Relaxed structures: WAl5

In WAl5, every Al atom was replaced by Ti, Cu or Ag. Each began in the structure of WAl5, and the atoms and the lattice relaxed within its symmetry.

WAl5 (R32), relaxed in SOGGA (VASP):
{"group": "R32", "cell": {"a": 4.891, "c": 13.114}, "sites": [["Al", "6c", 0, 0, 0.3376], ["Al", "9e", 0, 0.6572, 0.5], ["W", "3a", 0, 0, 0]]}

WAl5 (R32), relaxed in AM05 (SIESTA):
{"group": "R32", "cell": {"a": 4.886, "c": 13.141}, "sites": [["Al", "6c", 0, 0, 0.3371], ["Al", "9e", 0, 0.6591, 0.5], ["W", "3a", 0, 0, 0]]}

WTi5 (R32), unstable to distortion according to a learned potential, relaxed in PBEsol (our DFT code):
{"group": "R32", "cell": {"a": 4.974, "c": 13.807}, "sites": [["Ti", "6c", 0, 0, 0.3534], ["Ti", "9e", 0, 0.6116, 0.5], ["W", "3a", 0, 0, 0]]}

WTi5 (R32), unstable to distortion according to a learned potential, relaxed in LDA (VASP):
{"group": "R32", "cell": {"a": 4.896, "c": 13.785}, "sites": [["Ti", "6c", 0, 0, 0.355], ["Ti", "9e", 0, 0.6103, 0.5], ["W", "3a", 0, 0, 0]]}

WTi5 (R32), unstable to distortion according to a learned potential, relaxed in HSE06 (our DFT code):
{"group": "R32", "cell": {"a": 5.033, "c": 13.838}, "sites": [["Ti", "6c", 0, 0, 0.351], ["Ti", "9e", 0, 0.614, 0.5], ["W", "3a", 0, 0, 0]]}

WCu5 (R32), spin-polarized, relaxed in LDA (VASP):
{"group": "R32", "cell": {"a": 4.406, "c": 12.699}, "sites": [["Cu", "6c", 0, 0, 0.3307], ["Cu", "9e", 0, 0.672, 0.5], ["W", "3a", 0, 0, 0]]}

WCu5 (R32), spin-polarized, relaxed in HSE06 (our DFT code):
{"group": "R32", "cell": {"a": 4.508, "c": 13.023}, "sites": [["Cu", "6c", 0, 0, 0.3295], ["Cu", "9e", 0, 0.674, 0.5], ["W", "3a", 0, 0, 0]]}

WAg5 (R32), relaxed in SOGGA (VASP):
{"group": "R32", "cell": {"a": 4.87, "c": 14.145}, "sites": [["Ag", "6c", 0, 0, 0.3323], ["Ag", "9e", 0, 0.665, 0.5], ["W", "3a", 0, 0, 0]]}

WAg5 (R32), relaxed in LDA (VASP):
{"group": "R32", "cell": {"a": 4.839, "c": 14.08}, "sites": [["Ag", "6c", 0, 0, 0.3324], ["Ag", "9e", 0, 0.6649, 0.5], ["W", "3a", 0, 0, 0]]}

WAg5 (R32), relaxed in HISS (our DFT code):
{"group": "R32", "cell": {"a": 4.904, "c": 14.736}, "sites": [["Ag", "6c", 0, 0, 0.332], ["Ag", "9e", 0, 0.6659, 0.5], ["W", "3a", 0, 0, 0]]}

WAg5 (R32), relaxed in HSE06 (our DFT code):
{"group": "R32", "cell": {"a": 4.92, "c": 14.624}, "sites": [["Ag", "6c", 0, 0, 0.3323], ["Ag", "9e", 0, 0.6648, 0.5], ["W", "3a", 0, 0, 0]]}

WAg5 (R32), relaxed in AM05 (SIESTA):
{"group": "R32", "cell": {"a": 4.895, "c": 14.17}, "sites": [["Ag", "6c", 0, 0, 0.3323], ["Ag", "9e", 0, 0.666, 0.5], ["W", "3a", 0, 0, 0]]}

WTi5 (R32), held on the lattice of WAl5, relaxed in r2SCAN (our DFT code):
{"group": "R32", "cell": {"a": 4.893, "c": 13.127}, "sites": [["Ti", "6c", 0, 0, 0.3536], ["Ti", "9e", 0, 0.6133, 0.5], ["W", "3a", 0, 0, 0]]}

WTi5 (R32), held on the lattice of WAl5, relaxed in PBEsol (our DFT code):
{"group": "R32", "cell": {"a": 4.903, "c": 13.109}, "sites": [["Ti", "6c", 0, 0, 0.3536], ["Ti", "9e", 0, 0.6129, 0.5], ["W", "3a", 0, 0, 0]]}

WTi5 (R32), held on the lattice of WAl5, relaxed in LDA (VASP):
{"group": "R32", "cell": {"a": 4.876, "c": 13.022}, "sites": [["Ti", "6c", 0, 0, 0.3546], ["Ti", "9e", 0, 0.6117, 0.5], ["W", "3a", 0, 0, 0]]}

WTi5 (R32), held on the lattice of WAl5, relaxed in HSE06 (our DFT code):
{"group": "R32", "cell": {"a": 4.908, "c": 13.108}, "sites": [["Ti", "6c", 0, 0, 0.3519], ["Ti", "9e", 0, 0.615, 0.5], ["W", "3a", 0, 0, 0]]}
